Relaxed structures: MgSn2ZnO4

In MgSn2ZnO4, every Mg atom was replaced by Ca or Cd. Each began in the structure of MgSn2ZnO4, and the atoms and the lattice relaxed within its symmetry.

MgSn2ZnO4 (Imm2), unstable to distortion according to a learned potential, relaxed in rev-vdW-DF2 (VASP):
{"group": "Imm2", "cell": {"a": 5.495, "b": 5.583, "c": 8.918}, "sites": [["Mg", "2a", 0, 0, 0.2874], ["O", "8e", 0.2497, 0.2552, 0.2513], ["Sn", "2a", 0, 0, 0.8738], ["Sn", "2b", 0, 0.5, 0.1251], ["Zn", "2b", 0, 0.5, 0.7087]]}

MgSn2ZnO4 (Imm2), unstable to distortion according to a learned potential, relaxed in r2SCAN+D3(BJ) (VASP):
{"group": "Imm2", "cell": {"a": 5.442, "b": 5.535, "c": 8.7}, "sites": [["Mg", "2a", 0, 0, 0.2839], ["O", "8e", 0.2497, 0.2572, 0.2512], ["Sn", "2a", 0, 0, 0.8751], ["Sn", "2b", 0, 0.5, 0.124], ["Zn", "2b", 0, 0.5, 0.7123]]}

MgSn2ZnO4 (Imm2), unstable to distortion according to a learned potential, relaxed in vdW-DF-cx (SIESTA):
{"group": "Imm2", "cell": {"a": 5.537, "b": 5.613, "c": 8.696}, "sites": [["Mg", "2a", 0, 0, 0.2936], ["O", "8e", 0.2495, 0.2458, 0.7507], ["Sn", "2a", 0, 0, 0.8781], ["Sn", "2b", 0, 0.5, 0.1201], ["Zn", "2b", 0, 0.5, 0.7053]]}

CaSn2ZnO4 (Imm2), unstable to distortion according to a learned potential, relaxed in rev-vdW-DF2 (VASP):
{"group": "Imm2", "cell": {"a": 5.563, "b": 5.663, "c": 8.563}, "sites": [["Ca", "2a", 0, 0, 0.3563], ["O", "8e", 0.2434, 0.2387, 0.7391], ["Sn", "2a", 0, 0, 0.8681], ["Sn", "2b", 0, 0.5, 0.119], ["Zn", "2b", 0, 0.5, 0.7002]]}

CaSn2ZnO4 (Imm2), unstable to distortion according to a learned potential, relaxed in r2SCAN+D3(BJ) (VASP):
{"group": "Imm2", "cell": {"a": 5.499, "b": 5.61, "c": 8.503}, "sites": [["Ca", "2a", 0, 0, 0.3595], ["O", "8e", 0.2434, 0.2369, 0.738], ["Sn", "2a", 0, 0, 0.8669], ["Sn", "2b", 0, 0.5, 0.1193], ["Zn", "2b", 0, 0.5, 0.7024]]}

CaSn2ZnO4 (Imm2), unstable to distortion according to a learned potential, relaxed in vdW-DF-cx (SIESTA) (doubtful: it relaxed to a cell whose proportions differ from the given one's by over 8%):
{"group": "Imm2", "cell": {"a": 5.639, "b": 5.695, "c": 8.187}, "sites": [["Ca", "2a", 0, 0, 0.3596], ["O", "8e", 0.2429, 0.2406, 0.7379], ["Sn", "2a", 0, 0, 0.8752], ["Sn", "2b", 0, 0.5, 0.1132], ["Zn", "2b", 0, 0.5, 0.7005]]}

CdSn2ZnO4 (Imm2), unstable to distortion according to a learned potential, relaxed in HSE06+D3 (VASP):
{"group": "Imm2", "cell": {"a": 5.46, "b": 5.607, "c": 8.863}, "sites": [["Cd", "2a", 0, 0, 0.3419], ["O", "8e", 0.2442, 0.2352, 0.7414], ["Sn", "2a", 0, 0, 0.8666], ["Sn", "2b", 0, 0.5, 0.124], ["Zn", "2b", 0, 0.5, 0.7018]]}

CdSn2ZnO4 (Imm2), unstable to distortion according to a learned potential, relaxed in rev-vdW-DF2 (VASP):
{"group": "Imm2", "cell": {"a": 5.514, "b": 5.655, "c": 8.776}, "sites": [["Cd", "2a", 0, 0, 0.3461], ["O", "8e", 0.2436, 0.2376, 0.7413], ["Sn", "2a", 0, 0, 0.8708], ["Sn", "2b", 0, 0.5, 0.1203], ["Zn", "2b", 0, 0.5, 0.6978]]}

CdSn2ZnO4 (Imm2), unstable to distortion according to a learned potential, relaxed in vdW-DF-cx (SIESTA):
{"group": "Imm2", "cell": {"a": 5.566, "b": 5.683, "c": 8.485}, "sites": [["Cd", "2a", 0, 0, 0.3459], ["O", "8e", 0.2431, 0.2394, 0.7413], ["Sn", "2a", 0, 0, 0.8774], ["Sn", "2b", 0, 0.5, 0.1147], ["Zn", "2b", 0, 0.5, 0.6967]]}

CdSn2ZnO4 (Imm2), held on the lattice of MgSn2ZnO4, relaxed in HSE06+D3 (VASP):
{"group": "Imm2", "cell": {"a": 5.446, "b": 5.532, "c": 8.849}, "sites": [["Cd", "2a", 0, 0, 0.3465], ["O", "8e", 0.2447, 0.2356, 0.7411], ["Sn", "2a", 0, 0, 0.8673], ["Sn", "2b", 0, 0.5, 0.1229], ["Zn", "2b", 0, 0.5, 0.6988]]}

CdSn2ZnO4 (Imm2), held on the lattice of MgSn2ZnO4, relaxed in rev-vdW-DF2 (VASP):
{"group": "Imm2", "cell": {"a": 5.495, "b": 5.583, "c": 8.918}, "sites": [["Cd", "2a", 0, 0, 0.3489], ["O", "8e", 0.2442, 0.2379, 0.7413], ["Sn", "2a", 0, 0, 0.8695], ["Sn", "2b", 0, 0.5, 0.1211], ["Zn", "2b", 0, 0.5, 0.6954]]}

CdSn2ZnO4 (Imm2), held on the lattice of MgSn2ZnO4, relaxed in r2SCAN+D3(BJ) (VASP):
{"group": "Imm2", "cell": {"a": 5.442, "b": 5.536, "c": 8.701}, "sites": [["Cd", "2a", 0, 0, 0.3522], ["O", "8e", 0.2445, 0.2367, 0.7404], ["Sn", "2a", 0, 0, 0.8697], ["Sn", "2b", 0, 0.5, 0.1199], ["Zn", "2b", 0, 0.5, 0.6966]]}

CdSn2ZnO4 (Imm2), held on the lattice of MgSn2ZnO4, relaxed in vdW-DF-cx (SIESTA):
{"group": "Imm2", "cell": {"a": 5.536, "b": 5.613, "c": 8.698}, "sites": [["Cd", "2a", 0, 0, 0.3478], ["O", "8e", 0.2437, 0.2395, 0.7416], ["Sn", "2a", 0, 0, 0.8754], ["Sn", "2b", 0, 0.5, 0.1164], ["Zn", "2b", 0, 0.5, 0.6941]]}
